Relaxed structures: In2GaAlN4

One point defect at a time was put into In2GaAlN4: N vacancy; Al-on-Ga antisite; O interstitial. The perfect cell has 32 atoms. Its lattice was held, and the atoms relaxed.

A neutral N vacancy in In2GaAlN4 (I-4), 32-atom cell, relaxed in PBE:
31
Lattice="4.7816 4.7816 0 4.7816 -4.7816 0 0 -4.7816 -9.3737" pbc="T T T"
Ga 4.807 -4.778 -9.366
In 7.161 -2.415 -9.368
N 3.782 -6.02 -8.172
N 1.024 -3.579 -8.205
N 3.808 -1.229 -8.165
N 5.805 -3.584 -8.131
Al 4.947 -7.074 -7.174
In 2.397 -4.791 -7.011
Al 4.788 -2.407 -7.024
In 7.292 -4.707 -6.924
N 5.95 -6.196 -5.882
N 3.617 -3.391 -5.884
N 5.945 -1.403 -5.875
In 4.65 0.093 -4.788
In 4.774 -4.794 -4.699
Ga 2.389 -2.413 -4.683
Ga 7.035 -2.324 -4.568
N 6.144 -3.633 -3.456
N 3.368 -1.166 -3.5
N 8.166 -1.178 -3.485
N 6.147 1.133 -3.53
Al 7.147 -0.003 -2.353
In 4.791 2.367 -2.352
In 4.741 -2.373 -2.329
Al 2.39 -0.016 -2.332
N 3.542 -3.803 -1.209
N 1.224 -1.013 -1.2
N 6.004 -1.005 -1.198
N 3.57 0.975 -1.194
In 2.434 2.404 -0.02
Ga 4.777 4.764 -0.018

A neutral O interstitial in In2GaAlN4 (I-4), 32-atom cell, relaxed in PBE:
33
Lattice="4.7816 4.7816 0 4.7816 -4.7816 0 0 -4.7816 -9.3737" pbc="T T T"
Ga 0.109 -4.828 -9.262
In 2.424 -2.492 -9.286
N 3.79 -6.027 -8.195
N 5.773 -3.547 -8.236
N 1.049 -3.602 -8.068
N 3.811 -1.257 -8.144
In 7.189 -4.726 -7.118
Al 4.792 -7.161 -7.038
In 2.44 -4.84 -6.976
Al 4.808 -2.425 -7.038
N 5.941 -6.061 -5.994
N 3.634 -3.388 -5.887
N 8.38 -3.363 -5.918
N 5.958 -1.44 -5.882
Ga 2.397 -2.265 -4.85
In 4.724 -0.049 -4.767
In 4.776 -4.786 -4.676
Ga 7.165 -2.418 -4.676
N 5.838 1.531 -3.866
N 6.188 -3.649 -3.481
N 3.403 -1.2 -3.501
N 8.096 -1.125 -3.496
O 6.606 1.298 -2.629
In 4.767 -2.467 -2.328
Al 2.408 -0.03 -2.349
In 4.684 2.481 -2.27
Al 7.32 -0.181 -2.081
N 1.257 -0.994 -1.177
N 3.583 0.955 -1.209
N 6.024 -1.136 -1.118
N 3.698 -3.878 -1.04
In 2.422 -2.423 -0.048
Ga 4.805 -0.041 -0.008
